ZrTi2SnSe8 (C2/m)

The starting structure is that of ZrTiSe4 (P2/m), with 1/2 of the Zr replaced by Sn in one ordered arrangement.

r2SCAN+D3(BJ): meta-GGA DFT (our DFT code), gave the structure
HSE06+D3(BJ): hybrid DFT (our DFT code), at the r2SCAN+D3(BJ) geometry
rVV10: plane-wave DFT (our DFT code), relaxed for itself
MGGAC: meta-GGA DFT (VASP), at the r2SCAN+D3(BJ) geometry

Computing times, on virtual CPUs of a shared AMD EPYC server
Method | k-points | One run
r2SCAN+D3(BJ) (our DFT code) | 5×5×6 | 2.6 min on 1 CPU
r2SCAN+D3(BJ) (VASP) | 5×5×6 | not given
rVV10 (our DFT code) | 5×5×6 | 90 s on 1 CPU
r2SCAN (our DFT code) | 5×5×6 | 94 s on 1 CPU
MGGAC (VASP) | 5×5×6 | not given
HSE12s (our DFT code) | 5×5×6 | 95 s on 8 CPUs
HSE06+D3(BJ) (our DFT code) | 5×5×6 | 98 s on 8 CPUs
One run is the wall time to compute the 12-atom cell from scratch, at fixed geometry with those k-points, plus any analysis of its bands, orbitals and charges, which differs between methods.

HSE06+D3(BJ) tends to make a metal's bands too wide and its moments too large, so a GGA is often nearer to measurement. MGGAC is a meta-GGA whose exchange comes from a model hole and depends on the kinetic energy density alone. The density of states is a broadened average over interpolated bands, and can be 20% or more from the value at the Fermi level itself.

The crystal is monoclinic (C2/m). Its primitive cell in POSCAR format:
ZrTi2SnSe8
1.0
6.4318 -3.6889 -0.0108
6.4318 3.6889 -0.0108
-0.0362 0 6.0794
Ti Se Zr Sn
2 8 1 1
Direct
0.5 0 0
0 0.5 0
0.6575 0.1618 0.2571
0.3274 0.3274 0.7518
0.6726 0.6726 0.2482
0.8382 0.3425 0.7429
0.1618 0.6575 0.2571
0.8256 0.8256 0.753
0.1744 0.1744 0.247
0.3425 0.8382 0.7429
0.5 0.5 0
0 0 0

Property | Method and value
Formation energy (eV/atom) | r2SCAN+D3(BJ) gives −1.098, rVV10 gives −0.894
Volume per atom (Å³) | r2SCAN+D3(BJ) gives 24.04, rVV10 gives 24.79
Bulk modulus (GPa) | rVV10 gives 36
Density of states within 0.4 eV of E_F (states/eV per atom) | r2SCAN+D3(BJ) gives 0.20, HSE06+D3(BJ) gives 0.12, rVV10 gives 0.34, MGGAC gives 0.14
Shear modulus (GPa) | rVV10 gives 16
Highest phonon at Γ (cm⁻¹) | rVV10 gives 255

It has no band gap in r2SCAN+D3(BJ), and the states at the Fermi level are mainly Se p. It has none in HSE12s or HSE06+D3(BJ) either.

At 0 K, rVV10 finds it unstable, with imaginary vibration at the zone centre (down to 77i cm⁻¹).